Crystal record: PbMgSnSe3 (Imm2)

PbMgSnSe3 was derived from PbCdSnTe3 (Imm2; itself made from PbTe by substitution) by replacing Cd by Mg, then replacing Te by Se.

Method
Structure relaxed by r2SCAN in our DFT code. Relaxed separately: the hybrid HSE06 (VASP) and PBEsol (our DFT code).

Computing times, on virtual CPUs of a shared AMD EPYC server
Method | k-points | One run
r2SCAN (our DFT code) | 6×6×6 | 60 s on 1 CPU
PBEsol (our DFT code) | 6×6×6 | 39 s on 1 CPU
revTPSS (VASP) | 6×6×6 | not given
mBEEF (VASP) | 6×6×6 | not given
HISS (our DFT code) | 4×4×4 | 59 s on 2 CPUs
HSE06 (VASP) | 4×4×4 | not given
One run is the wall time to compute the 6-atom cell from scratch, at fixed geometry with those k-points, plus any analysis of its bands, orbitals and charges, which differs between methods. Semilocal runs correct the energies, forces and stresses of HISS (our DFT code) and HSE06 (VASP) for a coarse k-mesh, and a single run's time leaves them out.

Spin-orbit coupling is left out of the properties listed below, though the crystal holds Pb. The HSE06 k-mesh is coarse, which can put its gap about 0.05 eV off.

Structure
The crystal is orthorhombic (Imm2). Its primitive cell in POSCAR format:
PbMgSnSe3
1.0
-4.123 0 0
0 5.9905 0
2.0615 -2.9953 -6.3309
Mg Sn Se Pb
1 1 3 1
Direct
0.3354 0.8354 0.6709
0.6699 0.1699 0.3397
0.9774 0.9774 0.9548
0.6863 0.6863 0.3725
0.3273 0.3273 0.6546
0.0037 0.5037 0.0074

Mg has 6 Se at 2.74 to 3.00 Å; Sn has 6 Se at 2.87 to 3.19 Å; Pb has 6 Se at 3.01 to 3.10 Å.

Properties
Band gap (eV): r2SCAN gives 0.60, HSE06 gives 0.76, PBEsol gives 0.26
Formation energy (eV/atom): r2SCAN gives −0.801, HSE06 gives −0.757, PBEsol gives −0.706
Volume per atom (Å³): r2SCAN gives 26.06, HSE06 gives 25.91, PBEsol gives 25.29
Bulk modulus (GPa): PBEsol gives 56
Harmonic-mean electron mass (m_e): r2SCAN gives 0.215, HSE06 gives 0.204
Shear modulus (GPa): PBEsol gives 27

In r2SCAN the gap is indirect; the valence edge is mainly Se p; the conduction edge is mainly Pb p and Sn p.

Stability
At 0 K, r2SCAN finds it unstable, with imaginary vibration at the zone centre (down to 58i cm⁻¹), though PBEsol in the program VASP finds no imaginary vibration at the zone centre.